Relaxed structures: WMoS2Te2

In WMoS2Te2, one S atom in 8 (next to 3 Mo) was replaced by Cl or As. All runs used one cell of 24 atoms, in which the atoms and the lattice relaxed.

Cl substituting for S (next to 3 Mo) in WMoS2Te2 (P3m1), 1 in 8, spin-polarized, relaxed in PBE+D3(BJ) (GPAW):
{"group": "P3m1", "cell": {"a": 6.623, "c": 12.843}, "sites": [["Cl", "1a", 0, 0, 0.38], ["Mo", "1c", "2/3", "1/3", 0.2603], ["Mo", "3d", 0.1721, 0.3441, 0.261], ["S", "1c", "2/3", "1/3", 0.878], ["S", "3d", 0.1667, 0.3333, 0.8779], ["S", "3d", 0.5006, 0.0012, 0.3762], ["Te", "1a", 0, 0, 0.1137], ["Te", "1c", "2/3", "1/3", 0.6115], ["Te", "3d", 0.001, 0.5005, 0.1091], ["Te", "3d", 0.1668, 0.3337, 0.612], ["W", "1a", 0, 0, 0.7621], ["W", "3d", 0.5001, 0.0001, 0.7619]]}

As substituting for S (next to 3 Mo) in WMoS2Te2 (P3m1), 1 in 8, relaxed in PBE+D3(BJ) (GPAW):
{"group": "P3m1", "cell": {"a": 6.665, "c": 12.635}, "sites": [["As", "1a", 0, 0, 0.3898], ["Mo", "1c", "2/3", "1/3", 0.2643], ["Mo", "3d", 0.169, 0.338, 0.2636], ["S", "1c", "2/3", "1/3", 0.8758], ["S", "3d", 0.0005, 0.5003, 0.3781], ["S", "3d", 0.1666, 0.3333, 0.8762], ["Te", "1a", 0, 0, 0.1158], ["Te", "1c", "2/3", "1/3", 0.6074], ["Te", "3d", 0.1665, 0.333, 0.6074], ["Te", "3d", 0.501, 0.002, 0.1113], ["W", "1a", 0, 0, 0.7593], ["W", "3d", 0.0001, 0.5001, 0.7594]]}
